Relaxed structures: Zr2CoNi

In Zr2CoNi, every Co atom was replaced by Ir or Pt. Each began in the structure of Zr2CoNi, and the atoms and the lattice relaxed within its symmetry.

Zr2CoNi (Amm2), relaxed in GAM (VASP):
{"group": "Amm2", "cell": {"a": 4.22, "b": 3.217, "c": 9.873}, "sites": [["Co", "2a", 0, 0, 0.7223], ["Ni", "2b", 0.5, 0, 0.5605], ["Zr", "2a", 0, 0, 0.9978], ["Zr", "2b", 0.5, 0, 0.2822]]}

Zr2IrNi (Amm2), relaxed in PBEsol (VASP):
{"group": "Amm2", "cell": {"a": 4.172, "b": 3.311, "c": 9.969}, "sites": [["Ir", "2a", 0, 0, 0.7269], ["Ni", "2b", 0.5, 0, 0.5524], ["Zr", "2a", 0, 0, 0.0003], ["Zr", "2b", 0.5, 0, 0.2831]]}

Zr2IrNi (Amm2), relaxed in GAM (VASP) (doubtful: it relaxed to a cell whose proportions differ from the given one's by over 8%):
{"group": "Amm2", "cell": {"a": 4.461, "b": 3.148, "c": 10.146}, "sites": [["Ir", "2a", 0, 0, 0.7238], ["Ni", "2b", 0.5, 0, 0.5575], ["Zr", "2a", 0, 0, 0.9952], ["Zr", "2b", 0.5, 0, 0.2862]]}

Zr2PtNi (Amm2), relaxed in r2SCAN (VASP):
{"group": "Amm2", "cell": {"a": 4.158, "b": 3.394, "c": 10.194}, "sites": [["Ni", "2b", 0.5, 0, 0.5502], ["Pt", "2a", 0, 0, 0.7256], ["Zr", "2a", 0, 0, 0.0024], ["Zr", "2b", 0.5, 0, 0.2846]]}

Zr2PtNi (Amm2), relaxed in GAM (VASP) (doubtful: it relaxed to a cell whose proportions differ from the given one's by over 8%):
{"group": "Amm2", "cell": {"a": 4.405, "b": 3.237, "c": 10.282}, "sites": [["Ni", "2b", 0.5, 0, 0.5589], ["Pt", "2a", 0, 0, 0.7198], ["Zr", "2a", 0, 0, 0.9953], ["Zr", "2b", 0.5, 0, 0.2887]]}

Zr2IrNi (Amm2), held on the lattice of Zr2CoNi, relaxed in r2SCAN (VASP):
{"group": "Amm2", "cell": {"a": 4.042, "b": 3.245, "c": 9.913}, "sites": [["Ir", "2a", 0, 0, 0.7277], ["Ni", "2b", 0.5, 0, 0.5504], ["Zr", "2a", 0, 0, 0.0001], ["Zr", "2b", 0.5, 0, 0.2845]]}

Zr2IrNi (Amm2), held on the lattice of Zr2CoNi, relaxed in PBEsol (VASP):
{"group": "Amm2", "cell": {"a": 4.02, "b": 3.244, "c": 9.739}, "sites": [["Ir", "2a", 0, 0, 0.7271], ["Ni", "2b", 0.5, 0, 0.5511], ["Zr", "2a", 0, 0, 0.9993], ["Zr", "2b", 0.5, 0, 0.2851]]}

Zr2IrNi (Amm2), held on the lattice of Zr2CoNi, relaxed in GAM (VASP):
{"group": "Amm2", "cell": {"a": 4.221, "b": 3.217, "c": 9.873}, "sites": [["Ir", "2a", 0, 0, 0.7248], ["Ni", "2b", 0.5, 0, 0.556], ["Zr", "2a", 0, 0, 0.9962], ["Zr", "2b", 0.5, 0, 0.2858]]}
